Relaxed structures: Sr2ScTaO6

In Sr2ScTaO6, one Sr atom in 6 was replaced by Ca or Ba. All runs used one cell of 30 atoms, in which the atoms and the lattice relaxed.

Sr2ScTaO6 (C2/m), relaxed in r2SCAN+SOC:
{"group": "C2/m", "cell": {"a": 9.85, "b": 5.699, "c": 5.729, "beta": 125.45}, "sites": [["O", "4i", 0.2429, 0.5, 0.8083], ["O", "8j", 0.0349, 0.2557, 0.2923], ["Sc", "2a", 0, 0, 0], ["Sr", "4i", 0.2498, 0, 0.7441], ["Ta", "2d", 0, 0.5, 0.5]]}

Sr2ScTaO6 (C2/m), relaxed in r2SCANh:
{"group": "C2/m", "cell": {"a": 9.833, "b": 5.689, "c": 5.718, "beta": 125.44}, "sites": [["O", "4i", 0.2429, 0.5, 0.8077], ["O", "8j", 0.0345, 0.2558, 0.292], ["Sc", "2a", 0, 0, 0], ["Sr", "4i", 0.2498, 0, 0.7442], ["Ta", "2d", 0, 0.5, 0.5]]}

Ca substituting for Sr in Sr2ScTaO6 (C2/m), 1 in 6, relaxed in HSE06:
30
Lattice="-3.2963 0 4.6385 6.5028 0 4.6463 -4.8995 8.5324 -0.0039" pbc="T T T"
Sc 0.008 0 0.017
Sr -3.288 5.734 1.179
O -0.588 4.168 1.296
O -0.588 1.388 1.466
Ta 3.238 0 2.323
Ta -1.64 2.831 2.319
O -2.638 4.287 3.228
O 2.11 1.336 3.273
O -2.716 1.501 3.327
O -2.789 7.197 3.269
Ca 0.031 0 3.408
Sr 0.004 5.625 3.441
O 4.588 0 3.774
O -0.291 2.889 3.765
O -5.191 5.643 3.761
Sc 1.604 2.832 4.632
Sc -3.296 5.701 4.628
O -1.321 0 5.413
O 3.506 2.774 5.519
O -1.393 5.759 5.515
Sr -1.685 2.798 5.821
Sr 3.203 0 5.859
O 1.015 4.364 5.938
O -3.936 7.103 6.05
O 0.963 1.43 6.053
O 1.015 7.144 6.108
Ta -0.036 5.702 6.961
O -1.035 4.245 7.871
O -1.113 7.031 7.97
Sr 1.607 2.907 8.083

Ca substituting for Sr in Sr2ScTaO6 (C2/m), 1 in 6, relaxed in PBEsol:
30
Lattice="-3.2868 0 4.627 6.4748 0 4.6281 -4.8808 8.5021 -0.0006" pbc="T T T"
Sc 0.006 0 0.019
Sr -3.279 5.724 1.179
O -0.568 1.374 1.478
Ta 3.223 0 2.317
Ta -1.635 2.82 2.311
O -2.642 4.284 3.204
O 2.076 1.331 3.256
O -2.728 1.497 3.318
O -2.805 7.172 3.255
Ca 0.034 0 3.394
Sr 0.005 5.593 3.426
O 4.56 0 3.781
O -0.3 2.89 3.773
O -5.181 5.612 3.772
Sc 1.596 2.821 4.616
Sc -3.285 5.681 4.615
O -1.308 0 5.375
O 3.498 2.753 5.478
O -1.383 5.75 5.478
Sr 3.182 0 5.847
Sr -1.685 2.778 5.807
O -3.853 4.15 5.918
O 1.028 4.352 5.918
O 0.967 1.434 6.048
O -3.913 7.068 6.047
O 1.026 7.128 6.106
Ta -0.041 5.682 6.939
O -1.048 4.218 7.832
O -1.133 7.005 7.946
Sr 1.599 2.909 8.054

Ca substituting for Sr in Sr2ScTaO6 (C2/m), 1 in 6, relaxed in r2SCAN:
30
Lattice="-3.3023 0 4.6471 6.5064 0 4.649 -4.9044 8.5367 -0.0009" pbc="T T T"
Sc 0.008 0 0.017
Sr -3.291 5.737 1.18
O -0.589 4.171 1.295
O -0.587 1.386 1.471
Ta 3.238 0 2.324
Ta -1.642 2.831 2.323
O -2.641 4.291 3.235
O 2.106 1.336 3.276
O -2.723 1.502 3.335
O -2.799 7.201 3.275
Ca 0.028 0 3.414
Sr 0.001 5.626 3.447
O 4.591 0 3.778
O -0.292 2.891 3.771
O -5.196 5.646 3.77
Sc 1.603 2.832 4.637
Sc -3.302 5.704 4.636
O -1.323 0 5.415
O 3.505 2.773 5.523
O -1.399 5.764 5.522
Sr -1.689 2.8 5.828
Sr 3.202 0 5.866
O 1.013 4.366 5.943
O 0.96 1.433 6.063
O -3.944 7.104 6.062
O 1.015 7.151 6.119
Ta -0.04 5.706 6.971
O -1.039 4.245 7.883
O -1.121 7.035 7.983
Sr 1.603 2.91 8.095

Ca substituting for Sr in Sr2ScTaO6 (C2/m), 1 in 6, relaxed in r2SCAN+SOC:
30
Lattice="-3.3017 0 4.6463 6.5053 0 4.6482 -4.9035 8.5351 -0.0009" pbc="T T T"
Sc 0.008 0 0.017
Sr -3.29 5.735 1.18
O -0.59 4.17 1.296
O -0.587 1.386 1.47
Ta 3.238 0 2.324
Ta -1.642 2.831 2.323
O -2.64 4.29 3.234
O 2.106 1.335 3.276
O -2.722 1.502 3.334
O -2.797 7.2 3.275
Ca 0.028 0 3.413
Sr 0.001 5.626 3.446
O 4.59 0 3.777
O -0.292 2.89 3.769
O -5.195 5.646 3.768
Sc 1.602 2.832 4.636
Sc -3.301 5.703 4.635
O -1.323 0 5.415
O 3.505 2.773 5.523
O -1.399 5.762 5.522
Sr -1.688 2.8 5.827
Sr 3.202 0 5.864
O 1.012 4.365 5.943
O 0.96 1.432 6.062
O -3.944 7.103 6.061
O 1.015 7.149 6.118
Ta -0.04 5.705 6.97
O -1.038 4.245 7.882
O -1.12 7.034 7.981
Sr 1.603 2.909 8.094

Ca substituting for Sr in Sr2ScTaO6 (C2/m), 1 in 6, relaxed in r2SCANh:
30
Lattice="-3.296 0 4.6379 6.4947 0 4.6403 -4.8953 8.5201 -0.0012" pbc="T T T"
Sc 0.008 0 0.017
Sr -3.284 5.723 1.177
O -0.592 4.163 1.293
O -0.588 1.385 1.465
Ta 3.233 0 2.32
Ta -1.639 2.826 2.319
O -2.634 4.281 3.231
O 2.106 1.334 3.271
O -2.715 1.498 3.328
O -2.789 7.186 3.27
Ca 0.027 0 3.409
Sr 0.001 5.618 3.441
O 4.584 0 3.768
O -0.29 2.883 3.76
O -5.185 5.637 3.759
Sc 1.6 2.827 4.628
Sc -3.295 5.693 4.627
O -1.323 0 5.409
O 3.497 2.77 5.516
O -1.398 5.75 5.515
Sr -1.685 2.797 5.816
Sr 3.197 0 5.853
O 1.008 4.357 5.932
O 0.957 1.429 6.049
O -3.938 7.091 6.048
O 1.011 7.135 6.104
Ta -0.04 5.694 6.958
O -1.035 4.239 7.87
O -1.115 7.022 7.967
Sr 1.6 2.902 8.08

Ba substituting for Sr in Sr2ScTaO6 (C2/m), 1 in 6, relaxed in HSE06:
30
Lattice="-3.3245 0 4.6722 6.5578 0 4.6796 -4.9411 8.5794 -0.0037" pbc="T T T"
Sr -3.324 5.682 1.2
O -0.667 1.53 1.268
O -0.667 4.308 1.403
Ta -1.674 2.88 2.334
O -2.665 1.439 3.277
O 2.356 1.442 3.329
O -2.723 4.217 3.35
O -2.585 7.137 3.326
Ba -0.011 0 3.484
Sr -0.015 5.758 3.494
O -5.22 5.716 3.749
O 4.684 0 3.762
O -0.279 2.863 3.753
Sc 1.617 2.872 4.685
Sc -3.324 5.707 4.681
O 3.498 2.926 5.597
O -1.443 5.653 5.593
O -1.495 0 5.689
Sr 3.246 0 5.857
Sr -1.707 2.897 5.876
O 0.95 7.049 5.943
O 1.001 1.368 6.004
O -3.94 7.212 6.001
O 0.95 4.271 6.079
Ta -0.022 0 7.016
Ta -0.057 5.7 7.01
O -1.107 4.362 8.026
O -1.048 7.14 7.953
Sr 1.602 2.822 8.17
Sc 3.23 0 9.335

Ba substituting for Sr in Sr2ScTaO6 (C2/m), 1 in 6, relaxed in PBEsol:
30
Lattice="-3.3152 0 4.661 6.5286 0 4.6606 -4.9219 8.5468 0.0002" pbc="T T T"
Sr -3.316 5.655 1.205
O -0.643 1.525 1.269
O -0.645 4.301 1.419
Ta -1.669 2.869 2.33
O -2.676 1.425 3.253
O 2.328 1.447 3.303
O -2.743 4.2 3.335
O -2.594 7.1 3.303
Ba -0.011 0 3.471
Sr -0.014 5.745 3.48
O 4.649 0 3.775
O -0.296 2.847 3.771
O -5.217 5.7 3.771
Sc 1.606 2.862 4.671
Sc -3.316 5.685 4.671
O -1.485 0 5.65
O 3.494 2.922 5.55
O -1.428 5.625 5.551
Sr 3.226 0 5.841
Sr -1.71 2.892 5.866
O 0.963 7.022 5.93
O 1.018 1.363 5.993
O -3.904 7.184 5.993
O 0.962 4.245 6.08
Ta -0.027 0 6.994
Ta -0.063 5.677 6.991
O -1.069 7.122 7.914
O -1.136 4.347 7.995
Sr 1.593 2.802 8.141
Sc 3.211 0 9.304

Ba substituting for Sr in Sr2ScTaO6 (C2/m), 1 in 6, relaxed in r2SCAN:
30
Lattice="-3.3308 0 4.6809 6.5644 0 4.6841 -4.9476 8.5871 -0.0016" pbc="T T T"
Sr -3.328 5.688 1.202
O -0.67 1.533 1.266
O -0.669 4.314 1.406
Ta -1.678 2.884 2.339
O -2.669 1.44 3.284
O 2.362 1.447 3.335
O -2.586 7.14 3.333
O -2.73 4.221 3.357
Ba -0.012 0 3.491
Sr -0.017 5.763 3.501
O 4.691 0 3.766
O -0.28 2.869 3.759
O -5.228 5.719 3.758
Sc 1.617 2.875 4.692
Sc -3.331 5.712 4.69
O 3.498 2.931 5.604
O -1.449 5.656 5.602
O -1.503 0 5.702
Sr 3.251 0 5.863
Sr -1.712 2.899 5.885
O 0.947 7.054 5.948
O 1.001 1.369 6.012
O -3.947 7.218 6.01
O 0.948 4.273 6.088
Ta -0.024 0 7.028
Ta -0.061 5.704 7.021
O -1.113 4.366 8.04
O -1.053 7.147 7.966
Sr 1.6 2.824 8.184
Sc 3.231 0 9.348

Ba substituting for Sr in Sr2ScTaO6 (C2/m), 1 in 6, relaxed in r2SCAN+SOC:
30
Lattice="-3.3301 0 4.6799 6.5632 0 4.6833 -4.9467 8.5855 -0.0017" pbc="T T T"
Sr -3.328 5.688 1.202
O -0.67 1.532 1.266
O -0.668 4.312 1.405
Ta -1.678 2.883 2.338
O -2.669 1.44 3.284
O 2.361 1.446 3.334
O -2.585 7.139 3.332
O -2.729 4.221 3.356
Ba -0.012 0 3.49
Sr -0.017 5.761 3.5
O 4.69 0 3.765
O -0.28 2.869 3.758
O -5.227 5.717 3.757
Sc 1.616 2.875 4.691
Sc -3.33 5.711 4.689
O 3.498 2.93 5.603
O -1.449 5.656 5.602
O -1.503 0 5.701
Sr 3.25 0 5.862
Sr -1.711 2.898 5.884
O 0.946 7.053 5.948
O 1 1.369 6.011
O -3.947 7.216 6.009
O 0.948 4.273 6.086
Ta -0.023 0 7.027
Ta -0.061 5.703 7.02
O -1.112 4.365 8.037
O -1.052 7.146 7.965
Sr 1.599 2.825 8.182
Sc 3.23 0 9.346

Ba substituting for Sr in Sr2ScTaO6 (C2/m), 1 in 6, relaxed in r2SCANh:
30
Lattice="-3.3239 0 4.6708 6.5524 0 4.6753 -4.9381 8.5705 -0.0022" pbc="T T T"
Sr -3.321 5.678 1.199
O -0.672 1.529 1.262
O -0.67 4.304 1.4
Ta -1.674 2.878 2.333
O -2.661 1.438 3.28
O 2.36 1.443 3.33
O -2.578 7.128 3.328
O -2.72 4.214 3.351
Ba -0.012 0 3.484
Sr -0.017 5.75 3.494
O -0.277 2.864 3.747
O -5.215 5.707 3.745
O 4.685 0 3.754
Sc 1.614 2.87 4.682
Sc -3.324 5.701 4.68
O 3.49 2.924 5.597
O -1.448 5.647 5.595
O -1.502 0 5.693
Sr 3.246 0 5.851
Sr -1.707 2.892 5.872
O 0.942 7.041 5.935
O 0.996 1.367 5.998
O -3.943 7.204 5.996
O 0.944 4.267 6.073
Ta -0.023 0 7.014
Ta -0.06 5.693 7.006
O -1.106 4.357 8.024
O -1.047 7.132 7.953
Sr 1.597 2.821 8.167
Sc 3.225 0 9.329
